Crystal record: Li9Sb2As (Immm)

This crystal was derived from Li3Sb (Fm-3m) by replacing 33.3% of the Sb by As in an ordered pattern.

We optimised the atoms and lattice with plane-wave r2SCAN in our DFT code, keeping the symmetry. We then ran G0W0@HSE06 (VASP) on the result. For comparison we relaxed it with PBEsol (our DFT code) and the machine-learned potential MACE-MPA-0.

Computing times, on virtual CPUs of a shared Intel Xeon server
Method | k-points | One run
r2SCAN (our DFT code) | 5×5×5 | 1.9 min on 1 CPU
PBEsol (our DFT code) | 5×5×5 | 42 s on 1 CPU
mBJ (VASP) | 5×5×5 | not given
DD-RSH-CAM (VASP) | 3×3×3 | not given
HSE06 (our DFT code) | 3×3×3 | 2.6 min on 1 CPU
G0W0@HSE06 (VASP) | 2×2×2 | not given
evGW@r2SCAN (VASP) | 3×3×3 | not given
MACE-MPA-0 | n/a | under 1 s on 1 CPU
One run is the wall time to compute the 12-atom cell from scratch, at fixed geometry with those k-points, plus any analysis of its bands, orbitals and charges, which differs between methods. One run of DD-RSH-CAM (VASP) leaves out the run for its permittivity.

The G0W0@HSE06 gap is rough, as its basis and k-mesh aren't fully converged. Spin-orbit coupling is left out of the properties listed below, though the crystal holds Sb.

The crystal is orthorhombic, Immm (No. 71), with a = 4.543 Å, b = 6.389 Å, c = 13.646 Å. Its sites are Li 2d (0, 1/2, 0), 4j (1/2, 0, 0.1847), 4h (1/2, 0.225, 0), 8l (0, 0.236, 0.1564); As 2a (0, 0, 0); Sb 4i (0, 0, 0.3341).

Property | r2SCAN | G0W0@HSE06 | PBEsol | MACE-MPA-0
Band gap (eV) | 1.17 | 1.43 | 0.76 | n/a
Formation energy (eV/atom) | −0.748 | n/a | −0.667 | −0.647
Volume per atom (Å³) | 16.50 | n/a | 16.10 | 16.60
Bulk modulus (GPa) | n/a | n/a | 35 | 35
Harmonic-mean electron mass (m_e) | 0.365 | n/a | 0.378 | n/a
Harmonic-mean hole mass (m_e) | 0.32 | n/a | 0.30 | n/a
Shear modulus (GPa) | n/a | n/a | 30 | 28

In r2SCAN the gap is nearly direct in this ordered cell; the valence edge is mainly Sb p and As p. evGW@r2SCAN tends to overestimate gaps. The self-consistent evGW@r2SCAN in the program VASP gives a band gap of 1.58 eV.

At 0 K, r2SCAN finds no imaginary vibration at the zone centre. Its r2SCAN energy of mixing from Li3Sb and Li3As in the Fm-3m structure is +5 meV/atom.